Monoclinic In4AlBPAs5 from first principles

This crystal was built from In4Ga2PAs5 (Cm; itself made from In2GaAs3 by substitution) by replacing 50% of the Ga by Al in an ordered pattern, then replacing Ga by B.

VASP relaxed the cell in PBEsol, with PBE PAW potentials (B, Al, P, As, In_d), a 520 eV cutoff, Gaussian smearing of 0.02 eV. A copy was also relaxed with the machine-learned potential PET-MAD-S 1.6.

Computing times, on virtual CPUs of a shared server
Method | k-points | One run
PBEsol (VASP) | 7×4×7 | 3.1 min on 12 CPUs
PET-MAD-S 1.6 | n/a | under 1 s on 1 CPU
One run is the wall time to compute the 12-atom cell from scratch, at fixed geometry with those k-points, plus any analysis of its bands, orbitals and charges, which differs between methods.

The formation energy's elemental references include orthorhombic P.

data_In4AlBPAs5
_symmetry_space_group_name_H-M 'Cm'
_symmetry_Int_Tables_number 8
_cell_length_a 17.972
_cell_length_b 4.062
_cell_length_c 8.1
_cell_angle_alpha 90
_cell_angle_beta 103.02
_cell_angle_gamma 90
loop_
_atom_site_label
_atom_site_fract_x
_atom_site_fract_y
_atom_site_fract_z
P1 0.9335 0 0.6866
Al1 0.9992 0 0.9905
B1 0.9943 0 0.5083
As1 0.259 0 0.8739
As2 0.9337 0 0.2463
As3 0.5755 0 0.0292
As4 0.2435 0 0.3789
As5 0.5572 0 0.5367
In1 0.6653 0 0.8176
In2 0.3465 0 0.6582
In3 0.6528 0 0.3392
In4 0.3396 0 0.1846

Property | PBEsol | PET-MAD-S 1.6
Formation energy (eV/atom) | −0.081 | −0.236
Volume per atom (Å³) | 24.00 | 24.13
Bulk modulus (GPa) | n/a | 65

It has no band gap in PBEsol. The tight-binding model GFN1-xTB has no result, as it failed a test of convergence.

At 0 K, PET-MAD-S 1.6 finds no imaginary vibration in a supercell of 24 atoms.